Relaxed structures: LiMoC2

Films of LiMoC2 with (11-20) faces were cut to different thicknesses. Each has the bulk's composition, and bare surfaces. Indices refer to the conventional cell of the ordered crystal (R-3m). On the cubic axes of the simpler crystal in which Li and Mo aren't told apart, (11-20) is of the type {110}. The in-plane lattice was held at the bulk's, and all atoms relaxed.

The (11-20) surface of LiMoC2 (R-3m), 4.6 Å film, relaxed in r2SCAN (VASP):
12
Lattice="5.4102 0.0014 0 -1.7662 5.0524 0 0 0 16.064" pbc="T T F"
C 0.546 1.159 6.386
C 3.098 3.895 6.386
Li 2.705 0.001 6.611
Mo -0.883 2.526 6.672
Mo 0 0 8.032
C 3.661 1.434 8.032
Li 1.822 2.527 8.032
C -0.017 3.62 8.032
Mo -0.883 2.526 9.392
Li 2.705 0.001 9.453
C 0.546 1.159 9.678
C 3.098 3.895 9.678

The (11-20) surface of LiMoC2 (R-3m), 4.6 Å film, relaxed in PBEsol (VASP):
12
Lattice="5.3638 0.0011 0 -1.7514 5.0099 0 0 0 16.064" pbc="T T F"
C 0.558 1.159 6.398
C 3.055 3.852 6.398
Li 2.682 0.001 6.622
Mo -0.876 2.505 6.674
Mo 0 0 8.032
C 3.627 1.408 8.032
Li 1.806 2.505 8.032
C -0.014 3.603 8.032
Li 2.682 0.001 9.442
Mo -0.876 2.505 9.39
C 0.558 1.159 9.666
C 3.055 3.852 9.666

The (11-20) surface of LiMoC2 (R-3m), 6.1 Å film, relaxed in r2SCAN (VASP):
16
Lattice="5.4102 0.0014 0 -1.7662 5.0524 0 0 0 17.596" pbc="T T F"
C 0.587 1.208 6.394
C 3.057 3.845 6.394
Li 2.705 0.001 6.605
Mo -0.883 2.526 6.797
Mo 0 0 7.767
C 3.702 1.356 8.004
C -0.058 3.698 8.004
Li 1.822 2.527 8.141
Li 2.705 0.001 9.455
C 0.825 1.172 9.592
C 2.819 3.882 9.592
Mo -0.883 2.526 9.829
Mo 0 0 10.799
Li 1.822 2.527 10.991
C 3.94 1.319 11.202
C -0.296 3.735 11.202

The (11-20) surface of LiMoC2 (R-3m), 6.1 Å film, relaxed in PBEsol (VASP):
16
Lattice="5.3638 0.0011 0 -1.7514 5.0099 0 0 0 17.596" pbc="T T F"
C 0.594 1.219 6.415
C 3.018 3.792 6.415
Li 2.682 0.001 6.612
Mo -0.876 2.505 6.812
Mo 0 0 7.791
C 3.668 1.336 8.034
C -0.055 3.675 8.034
Li 1.806 2.505 8.1
Li 2.682 0.001 9.496
C 0.821 1.17 9.562
C 2.792 3.841 9.562
Mo -0.876 2.505 9.805
Mo 0 0 10.784
Li 1.806 2.505 10.984
C 3.894 1.287 11.181
C -0.281 3.724 11.181

The (11-20) surface of LiMoC2 (R-3m), 7.7 Å film, relaxed in r2SCAN (VASP):
20
Lattice="5.4102 0.0014 0 -1.7662 5.0524 0 0 0 19.128" pbc="T T F"
C 0.616 1.32 6.176
C 3.028 3.734 6.176
Li 2.705 0.001 6.426
Mo -0.883 2.526 6.636
Mo 0 0 7.354
Li 1.822 2.527 7.658
C 3.744 1.329 7.926
C -0.1 3.724 7.926
Li 2.705 0.001 9.564
C 0.043 0.652 9.564
Mo -0.883 2.526 9.564
C 3.601 4.402 9.564
C 3.744 1.329 11.202
C -0.1 3.724 11.202
Li 1.822 2.527 11.47
Mo 0 0 11.774
Mo -0.883 2.526 12.492
Li 2.705 0.001 12.702
C 0.616 1.32 12.952
C 3.028 3.734 12.952

The (11-20) surface of LiMoC2 (R-3m), 7.7 Å film, relaxed in PBEsol (VASP):
20
Lattice="5.3638 0.0011 0 -1.7514 5.0099 0 0 0 19.128" pbc="T T F"
C 0.628 1.321 6.204
C 2.984 3.69 6.204
Li 2.682 0.001 6.43
Mo -0.876 2.505 6.66
Mo 0 0 7.39
Li 1.806 2.505 7.736
C 3.714 1.301 7.954
C -0.102 3.71 7.954
Li 2.682 0.001 9.564
C 0.05 0.659 9.564
Mo -0.876 2.505 9.564
C 3.562 4.352 9.564
C 3.714 1.301 11.174
C -0.102 3.71 11.174
Li 1.806 2.505 11.392
Mo 0 0 11.738
Mo -0.876 2.505 12.468
Li 2.682 0.001 12.698
C 0.628 1.321 12.924
C 2.984 3.69 12.924

The (11-20) surface of LiMoC2 (R-3m), 9.2 Å film, relaxed in r2SCAN (VASP):
24
Lattice="5.4102 0.0014 0 -1.7662 5.0524 0 0 0 20.66" pbc="T T F"
C 0.617 1.226 6.382
C 3.027 3.828 6.382
Li 2.705 0.001 6.565
Mo -0.883 2.526 6.748
Mo 0 0 7.734
C 3.723 1.34 7.959
C -0.079 3.714 7.959
Li 1.822 2.527 8.107
Li 2.705 0.001 9.473
C 0.762 1.221 9.56
C 2.882 3.832 9.56
Mo -0.883 2.526 9.783
Mo 0 0 10.877
C 3.766 1.306 11.1
C -0.122 3.748 11.1
Li 1.822 2.527 11.187
Li 2.705 0.001 12.553
C 0.804 1.188 12.701
C 2.84 3.866 12.701
Mo -0.883 2.526 12.926
Mo 0 0 13.912
Li 1.822 2.527 14.095
C 3.911 1.302 14.278
C -0.267 3.752 14.278

The (11-20) surface of LiMoC2 (R-3m), 9.2 Å film, relaxed in PBEsol (VASP):
24
Lattice="5.3638 0.0011 0 -1.7514 5.0099 0 0 0 20.66" pbc="T T F"
C 0.63 1.236 6.436
C 2.982 3.775 6.436
Li 2.682 0.001 6.601
Mo -0.876 2.505 6.78
Mo 0 0 7.794
C 3.687 1.324 8.008
C -0.075 3.687 8.008
Li 1.806 2.505 8.086
Li 2.682 0.001 9.51
C 0.765 1.216 9.553
C 2.847 3.795 9.553
Mo -0.876 2.505 9.761
Mo 0 0 10.899
C 3.723 1.29 11.107
C -0.11 3.721 11.107
Li 1.806 2.505 11.15
Li 2.682 0.001 12.574
C 0.801 1.182 12.652
C 2.812 3.829 12.652
Mo -0.876 2.505 12.866
Mo 0 0 13.88
Li 1.806 2.505 14.059
C 3.858 1.27 14.224
C -0.246 3.741 14.224
